Relaxed structures: Cs2AlF5

In Cs2AlF5, one Al atom in 4 was replaced by Si or Ga. All runs used one cell of 32 atoms, in which the atoms and the lattice relaxed.

Cs2AlF5 (P4/mmm), relaxed in r2SCAN (our DFT code):
{"group": "P4/mmm", "cell": {"a": 6.589, "c": 3.84}, "sites": [["Al", "1a", 0, 0, 0], ["Cs", "2e", 0, 0.5, 0.5], ["F", "1b", 0, 0, 0.5], ["F", "4j", 0.1921, 0.1921, 0]]}

Cs2AlF5 (P4/mmm), relaxed in N12 (VASP):
{"group": "P4/mmm", "cell": {"a": 6.578, "c": 3.819}, "sites": [["Al", "1a", 0, 0, 0], ["Cs", "2e", 0, 0.5, 0.5], ["F", "1b", 0, 0, 0.5], ["F", "4j", 0.1912, 0.1912, 0]]}

Cs2AlF5 (P4/mmm), relaxed in r2SCAN+rVV10 (our DFT code):
{"group": "P4/mmm", "cell": {"a": 6.519, "c": 3.825}, "sites": [["Al", "1a", 0, 0, 0], ["Cs", "2e", 0, 0.5, 0.5], ["F", "1b", 0, 0, 0.5], ["F", "4j", 0.194, 0.194, 0]]}

Si substituting for Al in Cs2AlF5 (P4/mmm), 1 in 4, spin-polarized, relaxed in r2SCAN (our DFT code):
{"group": "I4/mmm", "cell": {"a": 9.486, "c": 15.451}, "sites": [["Al", "2b", 0, 0, 0.5], ["Al", "4e", 0, 0, 0.2542], ["Cs", "16m", 0.2465, 0.2465, 0.3737], ["F", "4e", 0, 0, 0.1126], ["F", "4e", 0, 0, 0.3743], ["F", "8i", 0, 0.1776, 0], ["F", "8j", 0, 0.1876, 0.5], ["F", "16n", 0, 0.1862, 0.2465], ["Si", "2a", 0, 0, 0]]}

Si substituting for Al in Cs2AlF5 (P4/mmm), 1 in 4, spin-polarized, relaxed in PBEsol (our DFT code):
{"group": "I4/mmm", "cell": {"a": 9.409, "c": 15.459}, "sites": [["Al", "2b", 0, 0, 0.5], ["Al", "4e", 0, 0, 0.2532], ["Cs", "16m", 0.246, 0.246, 0.3735], ["F", "4e", 0, 0, 0.1132], ["F", "4e", 0, 0, 0.3741], ["F", "8i", 0, 0.1799, 0], ["F", "8j", 0, 0.1901, 0.5], ["F", "16n", 0, 0.1888, 0.2463], ["Si", "2a", 0, 0, 0]]}

Si substituting for Al in Cs2AlF5 (P4/mmm), 1 in 4, spin-polarized, relaxed in N12 (VASP):
{"group": "I4/mmm", "cell": {"a": 9.463, "c": 15.498}, "sites": [["Al", "2b", 0, 0, 0.5], ["Al", "4e", 0, 0, 0.2567], ["Cs", "16m", 0.2472, 0.2472, 0.3736], ["F", "4e", 0, 0, 0.1113], ["F", "4e", 0, 0, 0.375], ["F", "8i", 0, 0.1776, 0], ["F", "8j", 0, 0.1868, 0.5], ["F", "16n", 0, 0.1851, 0.2477], ["Si", "2a", 0, 0, 0]]}

Si substituting for Al in Cs2AlF5 (P4/mmm), 1 in 4, spin-polarized, relaxed in r2SCAN+rVV10 (our DFT code):
{"group": "I4/mmm", "cell": {"a": 9.391, "c": 15.302}, "sites": [["Al", "2b", 0, 0, 0.5], ["Al", "4e", 0, 0, 0.2524], ["Cs", "16m", 0.2462, 0.2462, 0.3737], ["F", "4e", 0, 0, 0.1139], ["F", "4e", 0, 0, 0.3739], ["F", "8i", 0, 0.1789, 0], ["F", "8j", 0, 0.1895, 0.5], ["F", "16n", 0, 0.1883, 0.2459], ["Si", "2a", 0, 0, 0]]}

Si substituting for Al in Cs2AlF5 (P4/mmm), 1 in 4, spin-polarized, relaxed in LDA (SIESTA):
{"group": "I4/mmm", "cell": {"a": 8.993, "c": 15.097}, "sites": [["Al", "2b", 0, 0, 0.5], ["Al", "4e", 0, 0, 0.2504], ["Cs", "16m", 0.2461, 0.2461, 0.3736], ["F", "4e", 0, 0, 0.1164], ["F", "4e", 0, 0, 0.3739], ["F", "8i", 0, 0.1881, 0], ["F", "8j", 0, 0.1986, 0.5], ["F", "16n", 0, 0.1976, 0.2458], ["Si", "2a", 0, 0, 0]]}

Ga substituting for Al in Cs2AlF5 (P4/mmm), 1 in 4, relaxed in r2SCAN (our DFT code):
{"group": "I4/mmm", "cell": {"a": 9.314, "c": 15.51}, "sites": [["Al", "2b", 0, 0, 0.5], ["Al", "4e", 0, 0, 0.2523], ["Cs", "16m", 0.2497, 0.2497, 0.3746], ["F", "4e", 0, 0, 0.1293], ["F", "4e", 0, 0, 0.3759], ["F", "8i", 0, 0.2006, 0], ["F", "8j", 0, 0.1921, 0.5], ["F", "16n", 0, 0.1923, 0.252], ["Ga", "2a", 0, 0, 0]]}

Ga substituting for Al in Cs2AlF5 (P4/mmm), 1 in 4, relaxed in PBEsol (our DFT code):
{"group": "I4/mmm", "cell": {"a": 9.23, "c": 15.517}, "sites": [["Al", "2b", 0, 0, 0.5], ["Al", "4e", 0, 0, 0.2524], ["Cs", "16m", 0.2497, 0.2497, 0.3745], ["F", "4e", 0, 0, 0.1294], ["F", "4e", 0, 0, 0.376], ["F", "8i", 0, 0.2033, 0], ["F", "8j", 0, 0.1946, 0.5], ["F", "16n", 0, 0.1949, 0.2522], ["Ga", "2a", 0, 0, 0]]}

Ga substituting for Al in Cs2AlF5 (P4/mmm), 1 in 4, relaxed in N12 (VASP):
{"group": "I4/mmm", "cell": {"a": 9.303, "c": 15.438}, "sites": [["Al", "2b", 0, 0, 0.5], ["Al", "4e", 0, 0, 0.2525], ["Cs", "16m", 0.2495, 0.2495, 0.3745], ["F", "4e", 0, 0, 0.1298], ["F", "4e", 0, 0, 0.376], ["F", "8i", 0, 0.2004, 0], ["F", "8j", 0, 0.1911, 0.5], ["F", "16n", 0, 0.1913, 0.2523], ["Ga", "2a", 0, 0, 0]]}

Ga substituting for Al in Cs2AlF5 (P4/mmm), 1 in 4, relaxed in r2SCAN+rVV10 (our DFT code):
{"group": "I4/mmm", "cell": {"a": 9.209, "c": 15.453}, "sites": [["Al", "2b", 0, 0, 0.5], ["Al", "4e", 0, 0, 0.2523], ["Cs", "16m", 0.2498, 0.2498, 0.3746], ["F", "4e", 0, 0, 0.1293], ["F", "4e", 0, 0, 0.3759], ["F", "8i", 0, 0.2027, 0], ["F", "8j", 0, 0.1942, 0.5], ["F", "16n", 0, 0.1944, 0.252], ["Ga", "2a", 0, 0, 0]]}

Ga substituting for Al in Cs2AlF5 (P4/mmm), 1 in 4, relaxed in LDA (SIESTA):
{"group": "I4/mmm", "cell": {"a": 8.888, "c": 15.249}, "sites": [["Al", "2b", 0, 0, 0.5], ["Al", "4e", 0, 0, 0.2528], ["Cs", "16m", 0.2499, 0.2499, 0.3744], ["F", "4e", 0, 0, 0.1298], ["F", "4e", 0, 0, 0.3761], ["F", "8i", 0, 0.2102, 0], ["F", "8j", 0, 0.2015, 0.5], ["F", "16n", 0, 0.2018, 0.2522], ["Ga", "2a", 0, 0, 0]]}
